Relaxed structures: Ta2O5

In Ta2O5, every Ta atom was replaced by V or Nb. Each began in the structure of Ta2O5, and the atoms and the lattice relaxed within its symmetry.

V2O5 (Cmmm), unstable to distortion according to a learned potential, relaxed in PBEsol:
{"group": "Cmmm", "cell": {"a": 3.608, "b": 12.125, "c": 3.606}, "sites": [["O", "2a", 0, 0, 0], ["O", "4i", 0, 0.3191, 0], ["O", "4j", 0, 0.1509, 0.5], ["V", "4i", 0, 0.1457, 0]]}
